Relaxed structures: MoCo3

In MoCo3, a fraction x of the Co atoms was replaced by Rh. Every composition used one cell of 8 atoms with 6 of these sites, and the atoms and the lattice relaxed.

Mo2Co5Rh (Amm2), spin-polarized, relaxed in PBEsol:
{"group": "Amm2", "cell": {"a": 4.083, "b": 5.15, "c": 8.828}, "sites": [["Co", "2a", 0, 0, 0.8374], ["Co", "4d", 0, 0.2496, 0.5793], ["Co", "4e", 0.5, 0.2434, 0.9176], ["Mo", "2a", 0, 0, 0.341], ["Mo", "2b", 0.5, 0, 0.6666], ["Rh", "2b", 0.5, 0, 0.1611]]}

MoRh3 (P63/mmc), relaxed in PBEsol:
{"group": "P6_3/mmc", "cell": {"a": 5.43, "c": 4.32}, "sites": [["Mo", "2c", "1/3", "2/3", 0.25], ["Rh", "6h", 0.1667, 0.3334, 0.75]]}
